Relaxed structures: Hf2Ti5N7

The Ti and Hf atoms of Hf2Ti5N7 were arranged in different patterns on the sites that they share. All patterns used one cell of 14 atoms with 7 of these sites, and the atoms and the lattice relaxed.

Hf2Ti5N7 (C2/m), C2/m order with 52% unlike pairs, relaxed in r2SCAN (VASP):
{"group": "C2/m", "cell": {"a": 9.69, "b": 4.335, "c": 6.859, "beta": 98.16}, "sites": [["Hf", "4i", 0.0722, 0, 0.7168], ["N", "2a", 0, 0, 0], ["N", "4i", 0.0725, 0.5, 0.7148], ["N", "4i", 0.1452, 0, 0.4259], ["N", "4i", 0.2121, 0.5, 0.1418], ["Ti", "2b", 0, 0.5, 0], ["Ti", "4i", 0.1467, 0.5, 0.4294], ["Ti", "4i", 0.2125, 0, 0.141]]}

Hf2Ti5N7 (C2/m), C2/m order with 52% unlike pairs, relaxed in PBEsol (VASP):
{"group": "C2/m", "cell": {"a": 9.617, "b": 4.308, "c": 6.809, "beta": 98.18}, "sites": [["Hf", "4i", 0.0725, 0, 0.7162], ["N", "2a", 0, 0, 0], ["N", "4i", 0.0724, 0.5, 0.7148], ["N", "4i", 0.1465, 0, 0.4252], ["N", "4i", 0.2111, 0.5, 0.1411], ["Ti", "2b", 0, 0.5, 0], ["Ti", "4i", 0.1456, 0.5, 0.4285], ["Ti", "4i", 0.2132, 0, 0.1412]]}

Hf2Ti5N7 (C2/m), C2/m order with 52% unlike pairs, relaxed in PBE (CP2K):
{"group": "C2/m", "cell": {"a": 9.719, "b": 4.345, "c": 6.879, "beta": 98.16}, "sites": [["Hf", "4i", 0.0722, 0, 0.7169], ["N", "2a", 0, 0, 0], ["N", "4i", 0.0725, 0.5, 0.7149], ["N", "4i", 0.1448, 0, 0.4261], ["N", "4i", 0.2124, 0.5, 0.142], ["Ti", "2b", 0, 0.5, 0], ["Ti", "4i", 0.1468, 0.5, 0.4294], ["Ti", "4i", 0.2126, 0, 0.141]]}

Hf2Ti5N7 (C2/m), C2/m order with 48% unlike pairs, relaxed in r2SCAN (VASP):
{"group": "C2/m", "cell": {"a": 9.708, "b": 4.339, "c": 6.847, "beta": 98.24}, "sites": [["Hf", "4i", 0.2127, 0, 0.649], ["N", "2c", 0, 0, 0.5], ["N", "4i", 0.0683, 0.5, 0.2134], ["N", "4i", 0.1424, 0, 0.9323], ["N", "4i", 0.2144, 0.5, 0.6456], ["Ti", "2d", 0, 0.5, 0.5], ["Ti", "4i", 0.0703, 0, 0.2033], ["Ti", "4i", 0.1388, 0.5, 0.9304]]}

Hf2Ti5N7 (C2/m), C2/m order with 48% unlike pairs, relaxed in PBEsol (VASP):
{"group": "C2/m", "cell": {"a": 9.634, "b": 4.311, "c": 6.797, "beta": 98.2}, "sites": [["Hf", "4i", 0.2137, 0, 0.6487], ["N", "2c", 0, 0, 0.5], ["N", "4i", 0.0673, 0.5, 0.2122], ["N", "4i", 0.142, 0, 0.9338], ["N", "4i", 0.214, 0.5, 0.647], ["Ti", "2d", 0, 0.5, 0.5], ["Ti", "4i", 0.0699, 0, 0.2054], ["Ti", "4i", 0.1392, 0.5, 0.9301]]}

Hf2Ti5N7 (C2/m), C2/m order with 48% unlike pairs, relaxed in PBE (CP2K):
{"group": "C2/m", "cell": {"a": 9.738, "b": 4.35, "c": 6.866, "beta": 98.24}, "sites": [["Hf", "4i", 0.2126, 0, 0.649], ["N", "2c", 0, 0, 0.5], ["N", "4i", 0.0687, 0.5, 0.2134], ["N", "4i", 0.1424, 0, 0.932], ["N", "4i", 0.2144, 0.5, 0.6452], ["Ti", "2d", 0, 0.5, 0.5], ["Ti", "4i", 0.0704, 0, 0.2031], ["Ti", "4i", 0.1384, 0.5, 0.9302]]}

Hf2Ti5N7 (C2/m), C2/m order with 43% unlike pairs, relaxed in r2SCAN (VASP):
{"group": "C2/m", "cell": {"a": 9.704, "b": 4.336, "c": 6.866, "beta": 98.33}, "sites": [["Hf", "4i", 0.1417, 0.5, 0.4215], ["N", "2a", 0, 0, 0], ["N", "4i", 0.0739, 0.5, 0.7177], ["N", "4i", 0.141, 0, 0.4285], ["N", "4i", 0.2132, 0.5, 0.1394], ["Ti", "2b", 0, 0.5, 0], ["Ti", "4i", 0.0708, 0, 0.7325], ["Ti", "4i", 0.2192, 0, 0.1334]]}

Hf2Ti5N7 (C2/m), C2/m order with 43% unlike pairs, relaxed in PBEsol (VASP):
{"group": "C2/m", "cell": {"a": 9.63, "b": 4.311, "c": 6.808, "beta": 98.31}, "sites": [["Hf", "4i", 0.1418, 0.5, 0.4225], ["N", "2a", 0, 0, 0], ["N", "4i", 0.0747, 0.5, 0.72], ["N", "4i", 0.1399, 0, 0.4278], ["N", "4i", 0.2136, 0.5, 0.138], ["Ti", "2b", 0, 0.5, 0], ["Ti", "4i", 0.071, 0, 0.7307], ["Ti", "4i", 0.2173, 0, 0.134]]}

Hf2Ti5N7 (C2/m), C2/m order with 43% unlike pairs, relaxed in PBE (CP2K):
{"group": "C2/m", "cell": {"a": 9.733, "b": 4.347, "c": 6.887, "beta": 98.32}, "sites": [["Hf", "4i", 0.1418, 0.5, 0.4215], ["N", "2a", 0, 0, 0], ["N", "4i", 0.0736, 0.5, 0.7174], ["N", "4i", 0.1413, 0, 0.4285], ["N", "4i", 0.2132, 0.5, 0.1396], ["Ti", "2b", 0, 0.5, 0], ["Ti", "4i", 0.0707, 0, 0.7331], ["Ti", "4i", 0.2193, 0, 0.1333]]}
